Relaxed structures: Cu3Ge

In Cu3Ge, every Cu atom was replaced by Ag or Au. Each began in the structure of Cu3Ge, and the atoms and the lattice relaxed within its symmetry.

Cu3Ge (Pm-3m), relaxed in LDA (VASP):
{"group": "Pm-3m", "cell": {"a": 3.627}, "sites": [["Cu", "3c", 0, 0.5, 0.5], ["Ge", "1a", 0, 0, 0]]}

Cu3Ge (Pm-3m), relaxed in vdW-DF3-opt2 (Quantum ESPRESSO):
{"group": "Pm-3m", "cell": {"a": 3.68}, "sites": [["Cu", "3c", 0, 0.5, 0.5], ["Ge", "1a", 0, 0, 0]]}

Ag3Ge (Pm-3m), relaxed in LDA (VASP):
{"group": "Pm-3m", "cell": {"a": 4.022}, "sites": [["Ag", "3c", 0, 0.5, 0.5], ["Ge", "1a", 0, 0, 0]]}

Ag3Ge (Pm-3m), relaxed in vdW-DF3-opt2 (Quantum ESPRESSO):
{"group": "Pm-3m", "cell": {"a": 4.112}, "sites": [["Ag", "3c", 0, 0.5, 0.5], ["Ge", "1a", 0, 0, 0]]}

Au3Ge (Pm-3m), unstable to distortion according to a learned potential, relaxed in vdW-DF3-opt2 (Quantum ESPRESSO):
{"group": "Pm-3m", "cell": {"a": 4.151}, "sites": [["Au", "3c", 0, 0.5, 0.5], ["Ge", "1a", 0, 0, 0]]}
